Relaxed structures from a DFT study of interstitial Zn in GaN (P63mc)

They can include metastable forms, forms that only their symmetry keeps from distorting, and reference structures, such as a clean host or a free molecule. Many lattices were held, and may come from another functional.

A supercell with the defect (36 Ga, 36 N and 1 Zn atoms, charge +2), relaxed in r2SCAN:
73
Lattice="9.567 0 0 4.7835 8.2853 0 0 0 10.3854" pbc="T T T"
Ga 6.389 1.849 0.005
Ga 9.561 1.849 0.005
Ga 4.796 4.601 0.001
Ga 7.975 4.596 0.005
Ga 11.155 4.601 0.002
Ga 12.759 7.378 0.001
Zn 3.189 0.002 1.149
N 3.187 1.827 1.955
N 6.397 1.851 1.958
N 9.543 1.851 1.958
N 4.785 4.599 1.951
N 7.97 4.577 1.958
N 11.155 4.599 1.951
N 6.387 7.369 1.955
N 9.553 7.369 1.955
N 12.754 7.367 1.951
Ga 7.97 0.92 2.612
Ga 3.186 3.703 2.601
Ga 6.377 3.68 2.612
Ga 9.563 3.68 2.612
Ga 4.762 6.431 2.601
Ga 11.178 6.431 2.601
Ga 1.483 0.982 2.714
Ga 4.889 0.982 2.714
Ga 7.97 6.318 2.714
N 3.191 3.679 4.542
N 4.791 6.449 4.542
N 11.159 6.449 4.542
N 1.589 0.928 4.611
N 4.794 0.928 4.611
N 7.975 0.928 4.558
N 6.385 3.682 4.558
N 9.565 3.682 4.558
N 7.975 6.437 4.611
Ga 3.191 1.856 5.218
Ga 6.4 1.855 5.23
Ga 9.549 1.855 5.23
Ga 4.791 4.602 5.179
Ga 7.975 4.583 5.23
Ga 11.158 4.602 5.179
Ga 6.369 7.361 5.217
Ga 9.58 7.361 5.218
Ga 12.758 7.374 5.179
N 4.789 4.596 7.126
N 11.151 4.596 7.126
N 12.753 7.371 7.126
N 3.186 1.845 7.169
N 6.38 1.841 7.173
N 9.559 1.841 7.173
N 7.97 4.594 7.173
N 6.37 7.359 7.169
N 9.569 7.359 7.169
Ga 3.186 3.707 7.737
Ga 4.757 6.428 7.737
Ga 11.182 6.429 7.737
Ga 1.587 0.921 7.768
Ga 4.785 0.921 7.768
Ga 7.97 0.915 7.797
Ga 6.372 3.682 7.797
Ga 9.567 3.682 7.797
Ga 7.97 6.436 7.768
N 3.192 3.759 9.699
N 4.723 6.41 9.699
N 11.228 6.41 9.699
N 1.607 0.918 9.755
N 4.776 0.918 9.755
N 7.975 0.921 9.754
N 6.379 3.686 9.754
N 9.572 3.686 9.754
N 7.975 6.457 9.755
Ga 3.192 1.987 10.239
Ga 6.258 7.297 10.239
Ga 9.692 7.297 10.239

A supercell with the defect (96 Ga, 96 N and 1 Zn atoms, charge +2), relaxed in r2SCAN:
193
Lattice="12.756 0 0 6.378 11.047 0 0 0 15.5782" pbc="T T T"
Ga 6.392 1.85 0.001
Ga 12.742 1.85 0.001
Ga 9.568 7.349 0.001
Zn 3.189 -0.001 1.14
N 3.188 1.829 1.952
N 9.566 1.844 1.951
N 6.407 1.858 1.958
N 12.725 1.859 1.958
N 4.785 4.599 1.951
N 7.974 4.6 1.951
N 11.158 4.601 1.951
N 14.348 4.599 1.951
N 9.567 7.329 1.958
N 6.382 7.364 1.951
N 12.752 7.364 1.951
N 15.945 7.364 1.951
N 7.983 10.132 1.953
N 11.15 10.131 1.952
N 14.348 10.129 1.951
N 17.541 10.129 1.951
Ga 7.994 0.921 2.608
Ga 11.138 0.921 2.608
Ga 3.188 3.714 2.605
Ga 6.389 3.7 2.608
Ga 9.566 3.681 2.602
Ga 12.743 3.701 2.608
Ga 4.779 6.446 2.601
Ga 7.961 6.423 2.608
Ga 11.171 6.423 2.608
Ga 14.354 6.446 2.601
Ga 6.35 9.189 2.604
Ga 12.783 9.189 2.604
Ga 15.945 9.201 2.601
Ga 1.478 0.987 2.711
Ga 4.897 0.986 2.711
Ga 9.566 9.072 2.711
N 3.19 3.677 4.548
N 4.785 6.444 4.55
N 6.384 9.209 4.548
N 12.752 9.209 4.548
N 15.946 9.207 4.55
N 1.587 0.926 4.606
N 4.792 0.926 4.606
N 7.973 0.921 4.557
N 11.162 0.922 4.557
N 6.379 3.682 4.557
N 9.568 3.683 4.554
N 12.757 3.683 4.557
N 7.974 6.444 4.557
N 11.162 6.444 4.557
N 14.351 6.444 4.55
N 9.568 9.197 4.606
Ga 9.568 1.844 5.204
Ga 3.19 1.855 5.23
Ga 6.402 1.855 5.232
Ga 12.733 1.855 5.233
Ga 4.787 4.606 5.201
Ga 7.976 4.602 5.204
Ga 11.16 4.602 5.204
Ga 14.349 4.606 5.201
Ga 9.568 7.338 5.233
Ga 6.378 7.362 5.201
Ga 12.758 7.362 5.201
Ga 15.946 7.365 5.194
Ga 7.962 10.121 5.23
Ga 11.173 10.12 5.23
Ga 14.354 10.128 5.201
Ga 17.538 10.128 5.201
N 15.944 7.364 7.143
N 3.188 1.841 7.169
N 6.38 1.842 7.17
N 9.566 1.841 7.153
N 12.752 1.843 7.17
N 4.783 4.601 7.15
N 7.973 4.602 7.153
N 11.16 4.602 7.153
N 14.35 4.601 7.15
N 6.379 7.365 7.15
N 9.566 7.361 7.17
N 12.754 7.365 7.151
N 7.971 10.126 7.169
N 11.161 10.126 7.169
N 14.348 10.126 7.15
N 17.541 10.126 7.15
Ga 1.591 0.922 7.806
Ga 4.786 0.922 7.806
Ga 7.977 0.919 7.798
Ga 11.156 0.919 7.798
Ga 3.189 3.688 7.799
Ga 6.379 3.687 7.798
Ga 9.567 3.682 7.796
Ga 12.754 3.687 7.798
Ga 4.781 6.445 7.785
Ga 7.969 6.44 7.798
Ga 11.164 6.44 7.798
Ga 14.352 6.445 7.785
Ga 6.373 9.203 7.799
Ga 9.567 9.202 7.806
Ga 12.76 9.203 7.799
Ga 15.944 9.203 7.785
N 7.975 0.923 9.75
N 11.16 0.923 9.75
N 6.381 3.684 9.75
N 12.754 3.684 9.75
N 4.782 6.446 9.738
N 7.974 6.442 9.75
N 11.161 6.442 9.75
N 14.353 6.446 9.738
N 15.946 9.205 9.738
N 1.595 0.922 9.761
N 4.784 0.922 9.761
N 3.19 3.686 9.753
N 9.568 3.683 9.75
N 6.377 9.206 9.753
N 9.568 9.206 9.761
N 12.759 9.206 9.753
Ga 3.19 1.846 10.382
Ga 6.384 1.845 10.383
Ga 9.568 1.844 10.387
Ga 12.751 1.845 10.383
Ga 4.789 4.609 10.373
Ga 7.975 4.603 10.387
Ga 11.16 4.603 10.387
Ga 14.346 4.609 10.373
Ga 6.377 7.358 10.373
Ga 9.568 7.36 10.383
Ga 12.758 7.358 10.373
Ga 15.946 7.366 10.375
Ga 7.969 10.125 10.382
Ga 11.166 10.125 10.382
Ga 14.358 10.13 10.373
Ga 17.533 10.13 10.373
N 6.379 1.842 12.346
N 9.566 1.842 12.345
N 12.753 1.842 12.346
N 4.792 4.609 12.33
N 7.973 4.602 12.345
N 11.159 4.602 12.345
N 14.34 4.609 12.33
N 6.377 7.353 12.329
N 9.566 7.362 12.346
N 12.755 7.352 12.329
N 15.944 7.364 12.335
N 14.36 10.131 12.33
N 17.528 10.132 12.329
N 3.188 1.85 12.354
N 7.964 10.122 12.354
N 11.168 10.121 12.354
Ga 1.588 0.924 12.948
Ga 4.789 0.924 12.948
Ga 3.188 3.717 12.925
Ga 6.347 9.188 12.925
Ga 9.566 9.199 12.948
Ga 12.786 9.188 12.925
Ga 7.975 0.921 12.974
Ga 11.156 0.921 12.974
Ga 6.379 3.685 12.974
Ga 9.566 3.682 12.978
Ga 12.752 3.686 12.974
Ga 4.78 6.445 12.968
Ga 7.97 6.44 12.974
Ga 11.162 6.44 12.974
Ga 14.352 6.445 12.968
Ga 15.944 9.203 12.968
N 1.605 0.916 14.945
N 4.774 0.915 14.945
N 7.97 0.919 14.937
N 11.165 0.919 14.937
N 6.375 3.681 14.937
N 9.567 3.683 14.937
N 12.76 3.682 14.937
N 3.189 3.773 14.893
N 4.78 6.447 14.928
N 7.973 6.448 14.937
N 11.162 6.448 14.937
N 14.356 6.447 14.928
N 6.302 9.162 14.893
N 9.568 9.218 14.946
N 12.834 9.161 14.893
N 15.946 9.201 14.928
Ga 3.19 1.996 15.43
Ga 7.84 10.05 15.429
Ga 11.296 10.05 15.429
Ga 9.567 1.847 15.573
Ga 4.804 4.629 15.575
Ga 7.977 4.601 15.573
Ga 11.157 4.601 15.573
Ga 14.331 4.629 15.575
Ga 6.367 7.335 15.575
Ga 12.768 7.335 15.575
Ga 15.946 7.366 15.573
Ga 14.383 10.132 15.575
Ga 17.508 10.132 15.575

A supercell with the defect (36 Ga, 36 N and 1 Zn atoms, charge +2), relaxed in HSE06 with r2SCAN's correction to the forces for the k-mesh:
73
Lattice="9.5511 0 0 4.7755 8.2715 0 0 0 10.3603" pbc="T T T"
Ga 6.378 1.845 0.006
Ga 9.545 1.845 0.006
Ga 4.786 4.592 0.001
Ga 7.962 4.588 0.006
Ga 11.137 4.593 0.001
Ga 12.737 7.365 0.001
Zn 3.183 0.001 1.139
N 3.181 1.823 1.95
N 4.776 4.591 1.947
N 11.137 4.591 1.947
N 6.376 7.357 1.95
N 9.537 7.357 1.95
N 12.732 7.354 1.947
N 6.385 1.848 1.955
N 9.528 1.848 1.955
N 7.956 4.57 1.955
Ga 7.957 0.919 2.605
Ga 3.181 3.697 2.594
Ga 6.366 3.674 2.605
Ga 9.547 3.674 2.605
Ga 4.754 6.421 2.594
Ga 11.159 6.421 2.594
Ga 1.481 0.98 2.708
Ga 4.881 0.98 2.708
Ga 7.957 6.307 2.707
N 7.962 0.927 4.547
N 3.186 3.673 4.532
N 6.375 3.676 4.547
N 9.549 3.676 4.547
N 4.783 6.439 4.531
N 11.14 6.439 4.532
N 1.586 0.926 4.6
N 4.786 0.926 4.6
N 7.962 6.427 4.6
Ga 3.186 1.853 5.205
Ga 6.389 1.852 5.217
Ga 9.534 1.852 5.217
Ga 4.784 4.594 5.164
Ga 7.962 4.575 5.217
Ga 11.139 4.594 5.164
Ga 6.359 7.349 5.204
Ga 9.564 7.349 5.205
Ga 12.737 7.362 5.164
N 4.781 4.588 7.109
N 11.132 4.588 7.109
N 12.732 7.359 7.109
N 3.181 1.842 7.154
N 6.369 1.838 7.157
N 9.544 1.838 7.157
N 7.957 4.588 7.157
N 6.359 7.347 7.154
N 9.554 7.347 7.154
Ga 1.584 0.92 7.75
Ga 3.181 3.703 7.715
Ga 4.749 6.417 7.715
Ga 7.957 6.426 7.75
Ga 11.165 6.417 7.716
Ga 4.778 0.92 7.75
Ga 7.957 0.914 7.777
Ga 6.362 3.676 7.778
Ga 9.552 3.676 7.777
N 1.607 0.914 9.737
N 4.765 0.914 9.737
N 7.962 0.919 9.732
N 6.368 3.68 9.732
N 9.556 3.68 9.732
N 3.186 3.753 9.675
N 4.713 6.398 9.675
N 11.21 6.399 9.675
N 7.962 6.451 9.737
Ga 3.186 1.988 10.209
Ga 6.242 7.281 10.209
Ga 9.68 7.281 10.209

A supercell with the defect (36 Ga, 36 N and 1 Zn atoms, charge +2), relaxed in PBEsol with r2SCAN's correction to the forces for the k-mesh:
73
Lattice="9.5416 0 0 4.7708 8.2633 0 0 0 10.3637" pbc="T T T"
Ga 6.372 1.844 0.005
Ga 9.536 1.844 0.005
Ga 4.783 4.588 0.002
Ga 7.954 4.583 0.005
Ga 11.125 4.588 0.002
Ga 12.725 7.359 0.002
Zn 3.18 0.001 1.154
N 4.772 4.586 1.946
N 11.125 4.586 1.946
N 12.719 7.347 1.946
N 3.178 1.826 1.953
N 6.38 1.846 1.952
N 9.516 1.847 1.952
N 7.948 4.563 1.952
N 6.366 7.347 1.953
N 9.531 7.347 1.953
Ga 7.948 0.917 2.607
Ga 3.177 3.696 2.597
Ga 6.359 3.67 2.607
Ga 9.537 3.67 2.607
Ga 4.747 6.413 2.597
Ga 11.15 6.413 2.597
Ga 1.477 0.981 2.71
Ga 4.878 0.98 2.71
Ga 7.949 6.298 2.71
N 7.954 0.926 4.547
N 3.184 3.67 4.532
N 6.369 3.672 4.547
N 9.54 3.673 4.547
N 4.778 6.432 4.532
N 11.131 6.433 4.532
N 1.585 0.926 4.602
N 4.782 0.926 4.603
N 7.955 6.42 4.602
Ga 3.183 1.852 5.207
Ga 6.384 1.851 5.22
Ga 9.524 1.851 5.22
Ga 4.779 4.59 5.168
Ga 7.954 4.57 5.22
Ga 11.129 4.59 5.168
Ga 6.353 7.341 5.206
Ga 9.555 7.342 5.207
Ga 12.725 7.355 5.168
N 4.776 4.583 7.11
N 11.121 4.583 7.11
N 12.719 7.352 7.11
N 3.177 1.84 7.153
N 6.364 1.837 7.158
N 9.533 1.837 7.158
N 7.948 4.581 7.158
N 6.353 7.339 7.153
N 9.544 7.339 7.153
Ga 3.178 3.697 7.72
Ga 4.745 6.411 7.72
Ga 11.152 6.411 7.721
Ga 1.582 0.919 7.752
Ga 4.773 0.919 7.752
Ga 7.948 0.912 7.781
Ga 6.355 3.672 7.781
Ga 9.542 3.672 7.781
Ga 7.948 6.419 7.751
N 1.601 0.916 9.733
N 4.766 0.916 9.733
N 7.954 0.918 9.733
N 3.183 3.75 9.677
N 6.362 3.676 9.733
N 9.547 3.676 9.733
N 4.71 6.392 9.677
N 7.954 6.438 9.733
N 11.199 6.393 9.678
Ga 3.183 1.98 10.216
Ga 6.242 7.277 10.216
Ga 9.666 7.277 10.217
